Relaxed structures: BiSbSe3

A uniaxial stress strained BiSbSe3 along [010]. Positive strain is tensile. Indices refer to the conventional cell of the ordered crystal (Pnma). The atoms and the rest of the lattice relaxed, so that the only stress is the imposed one.

BiSbSe3 (Pnma), relaxed in PBE+D3(BJ) (VASP):
{"group": "Pnma", "cell": {"a": 11.577, "b": 4.052, "c": 11.463}, "sites": [["Bi", "4c", 0.0003, 0.25, 0.3322], ["Sb", "4c", 0.1546, 0.75, 0.043], ["Se", "4c", 0.0573, 0.25, 0.8704], ["Se", "4c", 0.1296, 0.75, 0.4421], ["Se", "4c", 0.215, 0.25, 0.1976]]}

BiSbSe3 (Pnma), relaxed in LDA (CP2K):
{"group": "Pnma", "cell": {"a": 11.624, "b": 4.031, "c": 11.362}, "sites": [["Bi", "4c", 0.006, 0.25, 0.3321], ["Sb", "4c", 0.1519, 0.75, 0.0426], ["Se", "4c", 0.0572, 0.25, 0.8694], ["Se", "4c", 0.1305, 0.75, 0.4444], ["Se", "4c", 0.2146, 0.25, 0.1965]]}

BiSbSe3 (Pnma), -1% uniaxial strain along [010], relaxed in PBE+D3(BJ) (VASP):
{"group": "Pnma", "cell": {"a": 11.61, "b": 4.012, "c": 11.499}, "sites": [["Bi", "4c", 0.0009, 0.25, 0.3323], ["Sb", "4c", 0.1545, 0.75, 0.0434], ["Se", "4c", 0.0569, 0.25, 0.8702], ["Se", "4c", 0.1303, 0.75, 0.4434], ["Se", "4c", 0.2153, 0.25, 0.1984]]}

BiSbSe3 (Pnma), -1% uniaxial strain along [010], relaxed in LDA (CP2K):
{"group": "Pnma", "cell": {"a": 11.66, "b": 3.991, "c": 11.399}, "sites": [["Bi", "4c", 0.0068, 0.25, 0.3322], ["Sb", "4c", 0.1517, 0.75, 0.043], ["Se", "4c", 0.0568, 0.25, 0.8692], ["Se", "4c", 0.1312, 0.75, 0.4458], ["Se", "4c", 0.2148, 0.25, 0.1972]]}

BiSbSe3 (Pnma), -2% uniaxial strain along [010], relaxed in PBE+D3(BJ) (VASP):
{"group": "Pnma", "cell": {"a": 11.636, "b": 3.972, "c": 11.536}, "sites": [["Bi", "4c", 0.0014, 0.25, 0.3325], ["Sb", "4c", 0.1544, 0.75, 0.044], ["Se", "4c", 0.0567, 0.25, 0.8699], ["Se", "4c", 0.131, 0.75, 0.4447], ["Se", "4c", 0.2156, 0.25, 0.1992]]}

BiSbSe3 (Pnma), -2% uniaxial strain along [010], relaxed in LDA (CP2K):
{"group": "Pnma", "cell": {"a": 11.701, "b": 3.951, "c": 11.436}, "sites": [["Bi", "4c", 0.0077, 0.25, 0.3324], ["Sb", "4c", 0.1513, 0.75, 0.0435], ["Se", "4c", 0.0565, 0.25, 0.8689], ["Se", "4c", 0.1319, 0.75, 0.4473], ["Se", "4c", 0.215, 0.25, 0.1979]]}

BiSbSe3 (Pnma), -3% uniaxial strain along [010], relaxed in PBE+D3(BJ) (VASP):
{"group": "Pnma", "cell": {"a": 11.665, "b": 3.931, "c": 11.574}, "sites": [["Bi", "4c", 0.002, 0.25, 0.3326], ["Sb", "4c", 0.1542, 0.75, 0.0445], ["Se", "4c", 0.0564, 0.25, 0.8697], ["Se", "4c", 0.1317, 0.75, 0.4461], ["Se", "4c", 0.216, 0.25, 0.2001]]}

BiSbSe3 (Pnma), -3% uniaxial strain along [010], relaxed in LDA (CP2K):
{"group": "Pnma", "cell": {"a": 11.737, "b": 3.91, "c": 11.473}, "sites": [["Bi", "4c", 0.0086, 0.25, 0.3327], ["Sb", "4c", 0.151, 0.75, 0.044], ["Se", "4c", 0.0562, 0.25, 0.8687], ["Se", "4c", 0.1325, 0.75, 0.4488], ["Se", "4c", 0.2153, 0.25, 0.1986]]}

BiSbSe3 (Pnma), -3% uniaxial strain along [010], other dimensions held, relaxed in PBE+D3(BJ) (VASP):
{"group": "Pnma", "cell": {"a": 11.578, "b": 3.931, "c": 11.461}, "sites": [["Bi", "4c", 0.0007, 0.75, 0.6676], ["Sb", "4c", 0.1562, 0.75, 0.044], ["Se", "4c", 0.0567, 0.25, 0.8698], ["Se", "4c", 0.1321, 0.75, 0.4449], ["Se", "4c", 0.2169, 0.25, 0.2012]]}

BiSbSe3 (Pnma), -3% uniaxial strain along [010], other dimensions held, relaxed in LDA (CP2K):
{"group": "Pnma", "cell": {"a": 11.626, "b": 3.91, "c": 11.362}, "sites": [["Bi", "4c", 0.0051, 0.25, 0.3326], ["Sb", "4c", 0.1532, 0.75, 0.044], ["Se", "4c", 0.0569, 0.25, 0.8687], ["Se", "4c", 0.1329, 0.75, 0.4473], ["Se", "4c", 0.2163, 0.25, 0.2002]]}
